Crystal record: Mg6CdO7 (Immm)

Mg6CdO7 was modelled from Mg6ZnO7 (Immm; itself made from MgO by substitution) by replacing Zn by Cd.

The geometry is from r2SCAN (VASP, 520 eV cutoff) under symmetry constraints. Single-point runs followed with the hybrid HSE06 (VASP).

Computing times, on virtual CPUs of a shared AMD EPYC server
Method | k-points | One run
r2SCAN (VASP) | 9×9×9 | 5.6 min on 8 CPUs
TASK (VASP) | 9×9×9 | 5.4 min on 4 CPUs
HSE12 (VASP) | 5×5×5 | 32 min on 16 CPUs
HSE06 (VASP) | 5×5×5 | 30 min on 16 CPUs
HSE06+BSE (VASP) | 7×7×7 | 84 min on 16 CPUs
One run is the wall time to compute the 14-atom cell from scratch, at fixed geometry with those k-points, plus any analysis of its bands, orbitals and charges, which differs between methods. The time of a method with +BSE in its name includes its semilocal bands and screening, but not the run whose gap it borrows.

For the thermal conductivity, force constants were fitted to randomly displaced supercells, with k-meshes of their own, for the phonons' Boltzmann equation with three-phonon, four-phonon and isotope scattering. The crystal is perfect, ordered and at its 0 K volume, and conduction and scattering by electrons are left out. With r2SCAN or PBEsol, half of about 90 measured crystals came within a fifth and nine in ten within a factor of 2, not counting the softest and most anharmonic, for which no value is given. Heat that tunnels between modes is added, by Wigner's formula. Where no program gave Born charges under r2SCAN, PBEsol's were used, which in eleven tests changed a value by up to 4%. Where vibrations are sensitive to thermal motion, as here, PBEsol has typically come out a sixth too low. A random alloy can conduct several times less than an ordered one, and tens of times less if its masses differ widely. A learned potential lacks long-range dipole forces, and is typically 10 to 25% from DFT.

Property | r2SCAN | HSE06
Band gap (eV) | 3.23 | 4.14
Formation energy (eV/atom) | −2.730 | n/a
Volume per atom (Å³) | 9.90 | n/a
Mean lattice thermal conductivity at 300 K (W/(m K)) | 10.7 | n/a

In r2SCAN the gap is indirect; the valence edge is mainly O p. Excitons were added by the Bethe-Salpeter equation (HSE06+BSE, in VASP), on r2SCAN bands moved rigidly to the gap of HSE06. In tests, such excitons' binding energies lay 10 to 90% above those of published calculations. The ions are held still. In a polar crystal their screening weakens the real binding, at times severalfold if it is well under 1 eV. The equation's k-mesh and limited bands can put its refractive index 5% off, or 10% near the absorption edge. HSE06's gap is often 1 to 3 eV too narrow in a wide-gap crystal, and about 1 eV in a thin film, which puts the excitons too low by as much, and an index up to 15% too high. In HSE06+BSE, the lowest direct exciton's binding energy is 0.74 eV and the mean refractive index at 589 nm is 1.85. The binding energy counts from the smallest direct gap, and that exciton is dark or weak.

At 0 K, r2SCAN finds no imaginary vibration at the zone centre.

The crystal is orthorhombic (Immm). Its primitive cell in POSCAR format:
Mg6CdO7
1.0
-3.0124 0 0
0 4.3102 0
1.5062 -2.1551 -10.6712
O Mg Cd
7 6 1
Direct
0.2166 0.7166 0.4332
0.7834 0.2834 0.5668
0.355 0.855 0.7099
0.9175 0.4175 0.8351
0.5 0 0
0.0825 0.5825 0.1649
0.645 0.145 0.2901
0.2149 0.2149 0.4298
0.7851 0.7851 0.5702
0.3525 0.3525 0.7051
0.9235 0.9235 0.847
0.0765 0.0765 0.153
0.6475 0.6475 0.2949
0.5 0.5 0